Relaxed structures: Li3LaBi2

Films of Li3LaBi2 with (10-10) faces were cut to different thicknesses. Each has the bulk's composition, and bare surfaces. The in-plane lattice was held at the bulk's, and all atoms relaxed.

The (10-10) surface of Li3LaBi2 (P-3m1), 16.2 Å film, relaxed in PBEsol (GPAW):
24
Lattice="7.4688 0 0 0 4.6983 0 0 0 27.8821" pbc="T T F"
Li 4.734 0 6.366
Bi 2.047 0 6.578
La 0.283 2.349 7.916
Li 3.571 2.349 7.862
Bi 5.677 0 9.043
Li 2.75 0 9.272
Li 4.909 2.349 10.458
Bi 1.987 2.349 10.64
La 0.027 0 11.897
Li 3.754 0 11.918
Bi 5.585 2.349 13.22
Li 2.661 2.349 13.325
Li 4.807 0 14.557
Bi 1.884 0 14.662
Li 3.714 2.349 15.964
La 7.442 2.349 15.985
Bi 5.482 0 17.242
Li 2.56 0 17.424
Li 4.719 2.349 18.61
Bi 1.792 2.349 18.839
Li 3.898 0 20.02
La 7.186 0 19.966
Bi 5.422 2.349 21.304
Li 2.735 2.349 21.516
